Relaxed structures: SnHgSe2

In SnHgSe2, every Hg atom was replaced by Zn or Cd. Each began in the structure of SnHgSe2, and the atoms and the lattice relaxed within its symmetry.

SnHgSe2 (P-6m2), unstable to distortion according to a learned potential, relaxed in rev-vdW-DF2 (VASP):
{"group": "P-6m2", "cell": {"a": 4.29, "c": 16.756}, "sites": [["Hg", "2i", "2/3", "1/3", 0.0917], ["Se", "2g", 0, 0, 0.1359], ["Se", "2i", "2/3", "1/3", 0.3073], ["Sn", "2g", 0, 0, 0.3885]]}

SnCdSe2 (P-6m2), unstable to distortion according to a learned potential, relaxed in rev-vdW-DF2 (VASP):
{"group": "P-6m2", "cell": {"a": 4.258, "c": 17.0}, "sites": [["Cd", "2i", "2/3", "1/3", 0.0945], ["Se", "2g", 0, 0, 0.1352], ["Se", "2i", "2/3", "1/3", 0.3072], ["Sn", "2g", 0, 0, 0.3885]]}

SnCdSe2 (P-6m2), held on the lattice of SnHgSe2, relaxed in rev-vdW-DF2 (VASP):
{"group": "P-6m2", "cell": {"a": 4.296, "c": 16.666}, "sites": [["Cd", "2i", "2/3", "1/3", 0.0971], ["Se", "2g", 0, 0, 0.1351], ["Se", "2i", "2/3", "1/3", 0.3079], ["Sn", "2g", 0, 0, 0.389]]}
